Relaxed structures: SnSi5Ge6

In SnSi5Ge6, one Ge atom in 12 (site 4 of 4) was replaced by P, Sb or Bi. All runs used one cell of 24 atoms, in which the atoms and the lattice relaxed.

SnSi5Ge6 (Pmm2), relaxed in PBEsol (VASP):
{"group": "Pmm2", "cell": {"a": 3.98, "b": 11.957, "c": 5.614}, "sites": [["Ge", "1a", 0, 0, 0.7438], ["Ge", "1d", 0.5, 0.5, 0.29], ["Ge", "2g", 0, 0.319, 0.7406], ["Ge", "2h", 0.5, 0.1638, 0.2431], ["Si", "1c", 0.5, 0, 0.4978], ["Si", "2g", 0, 0.1608, 0.9989], ["Si", "2h", 0.5, 0.3256, 0.5012], ["Sn", "1b", 0, 0.5, 0.0006]]}

SnSi5Ge6 (Pmm2), relaxed in PBE (GPAW):
{"group": "Pmm2", "cell": {"a": 4.034, "b": 12.116, "c": 5.692}, "sites": [["Ge", "1a", 0, 0, 0.7441], ["Ge", "1d", 0.5, 0.5, 0.2889], ["Ge", "2g", 0, 0.3193, 0.7409], ["Ge", "2h", 0.5, 0.1638, 0.2431], ["Si", "1c", 0.5, 0, 0.4977], ["Si", "2g", 0, 0.1609, 0.9987], ["Si", "2h", 0.5, 0.3257, 0.5013], ["Sn", "1b", 0, 0.5, 0.0012]]}

P substituting for Ge (site 4 of 4) in SnSi5Ge6 (Pmm2), 1 in 12, relaxed in PBEsol (VASP):
{"group": "Amm2", "cell": {"a": 12.093, "b": 7.904, "c": 11.079}, "sites": [["Ge", "2b", 0.5, 0, 0.0993], ["Ge", "4c", 0.163, 0, 0.1281], ["Ge", "4c", 0.1645, 0, 0.6284], ["Ge", "4d", 0, 0.2494, 0.3781], ["Ge", "8f", 0.3194, 0.2493, 0.8789], ["P", "2b", 0.5, 0, 0.6009], ["Si", "2a", 0, 0, 0.0015], ["Si", "2a", 0, 0, 0.5035], ["Si", "4c", 0.3241, 0, 0], ["Si", "4c", 0.3289, 0, 0.5031], ["Si", "8f", 0.1606, 0.249, 0.2516], ["Sn", "4e", 0.5, 0.2492, 0.7485]]}

P substituting for Ge (site 4 of 4) in SnSi5Ge6 (Pmm2), 1 in 12, relaxed in PBE (GPAW):
{"group": "Amm2", "cell": {"a": 12.274, "b": 8.013, "c": 11.259}, "sites": [["Ge", "2b", 0.5, 0, 0.0997], ["Ge", "4c", 0.1631, 0, 0.1281], ["Ge", "4c", 0.1645, 0, 0.6283], ["Ge", "4d", 0, 0.2494, 0.3781], ["Ge", "8f", 0.3196, 0.2493, 0.8788], ["P", "2b", 0.5, 0, 0.6014], ["Si", "2a", 0, 0, 0.0016], ["Si", "2a", 0, 0, 0.5033], ["Si", "4c", 0.3242, 0, 0], ["Si", "4c", 0.3291, 0, 0.5033], ["Si", "8f", 0.1608, 0.2491, 0.2519], ["Sn", "4e", 0.5, 0.2488, 0.7479]]}

Sb substituting for Ge (site 4 of 4) in SnSi5Ge6 (Pmm2), 1 in 12, relaxed in PBEsol (VASP):
{"group": "Amm2", "cell": {"a": 12.289, "b": 7.966, "c": 11.14}, "sites": [["Ge", "2b", 0.5, 0, 0.1], ["Ge", "4c", 0.1572, 0, 0.6286], ["Ge", "4c", 0.1623, 0, 0.1275], ["Ge", "4d", 0, 0.2499, 0.877], ["Ge", "8f", 0.314, 0.2476, 0.8781], ["Sb", "2b", 0.5, 0, 0.6009], ["Si", "2a", 0, 0, 0.0011], ["Si", "2a", 0, 0, 0.4999], ["Si", "4c", 0.3098, 0, 0.4966], ["Si", "4c", 0.3237, 0, 0.0018], ["Si", "8f", 0.1583, 0.25, 0.75], ["Sn", "4e", 0.5, 0.2336, 0.2612]]}

Sb substituting for Ge (site 4 of 4) in SnSi5Ge6 (Pmm2), 1 in 12, relaxed in PBE (GPAW):
{"group": "Amm2", "cell": {"a": 12.427, "b": 8.079, "c": 11.37}, "sites": [["Ge", "2b", 0.5, 0, 0.1009], ["Ge", "4c", 0.1578, 0, 0.6285], ["Ge", "4c", 0.1622, 0, 0.1277], ["Ge", "4d", 0, 0.2497, 0.8772], ["Ge", "8f", 0.3144, 0.2476, 0.8783], ["Sb", "2b", 0.5, 0, 0.602], ["Si", "2a", 0, 0, 0.0012], ["Si", "2a", 0, 0, 0.5], ["Si", "4c", 0.3111, 0, 0.4962], ["Si", "4c", 0.3236, 0, 0.0016], ["Si", "8f", 0.1586, 0.25, 0.2501], ["Sn", "4e", 0.5, 0.2341, 0.2601]]}

Bi substituting for Ge (site 4 of 4) in SnSi5Ge6 (Pmm2), 1 in 12, relaxed in PBEsol (VASP):
{"group": "Amm2", "cell": {"a": 12.307, "b": 7.981, "c": 11.208}, "sites": [["Bi", "2b", 0.5, 0, 0.6001], ["Ge", "2b", 0.5, 0, 0.1012], ["Ge", "4c", 0.155, 0, 0.6288], ["Ge", "4c", 0.1622, 0, 0.1276], ["Ge", "4d", 0, 0.2499, 0.8769], ["Ge", "8f", 0.3129, 0.2476, 0.8782], ["Si", "2a", 0, 0, 0.0008], ["Si", "2a", 0, 0, 0.4989], ["Si", "4c", 0.3038, 0, 0.4946], ["Si", "4c", 0.3239, 0, 0.0019], ["Si", "8f", 0.1579, 0.2495, 0.7495], ["Sn", "4e", 0.5, 0.2298, 0.2643]]}

Bi substituting for Ge (site 4 of 4) in SnSi5Ge6 (Pmm2), 1 in 12, relaxed in PBE (GPAW):
{"group": "Amm2", "cell": {"a": 12.458, "b": 8.099, "c": 11.43}, "sites": [["Bi", "2b", 0.5, 0, 0.602], ["Ge", "2b", 0.5, 0, 0.1019], ["Ge", "4c", 0.1556, 0, 0.6284], ["Ge", "4c", 0.162, 0, 0.1274], ["Ge", "4d", 0, 0.2498, 0.8769], ["Ge", "8f", 0.3131, 0.2478, 0.8785], ["Si", "2a", 0, 0, 0.0007], ["Si", "2a", 0, 0, 0.4989], ["Si", "4c", 0.3051, 0, 0.4945], ["Si", "4c", 0.3236, 0, 0.0017], ["Si", "8f", 0.1581, 0.2496, 0.7494], ["Sn", "4e", 0.5, 0.2298, 0.2637]]}
